Relaxed structures: Bi3SbTe6

In a sheet of Bi3SbTe6, every Te atom was replaced by S or Se. Each began in the structure of Bi3SbTe6, and the atoms and the in-plane lattice relaxed within its symmetry.

A sheet of Bi3SbTe6, relaxed in LDA (GPAW):
10
Lattice="4.2698 0 0 0 7.407 0 0 0 20.4913" pbc="T T F"
Te 0 2.545 6.524
Te 2.135 6.099 6.559
Bi 2.135 1.239 8.223
Sb 0 4.924 8.223
Te 2.135 3.728 10.184
Te 0 7.382 10.207
Bi 0 2.471 12.195
Bi 2.135 6.177 12.258
Te 2.135 1.251 13.944
Te 0 4.922 13.961

A sheet of Bi3SbS6, relaxed in LDA (GPAW):
10
Lattice="3.9198 0 0 0 6.807 0 0 0 19.6685" pbc="T T F"
S 0 2.378 6.564
S 1.96 5.57 6.59
Bi 1.96 1.147 8.006
Sb 0 4.515 7.969
S 0 0.025 9.796
S 1.96 3.385 9.783
Bi 0 2.265 11.622
Bi 1.96 5.676 11.665
S 1.96 1.12 13.097
S 0 4.549 13.105

A sheet of Bi3SbSe6, relaxed in LDA (GPAW):
10
Lattice="4.0419 0 0 0 7.0115 0 0 0 20.0068" pbc="T T F"
Se 0 2.423 6.541
Se 2.021 5.761 6.569
Bi 2.021 1.175 8.097
Sb 0 4.656 8.077
Se 2.021 3.515 9.949
Se 0 7.004 9.967
Bi 0 2.337 11.854
Bi 2.021 5.848 11.911
Se 2.021 1.174 13.451
Se 0 4.669 13.464
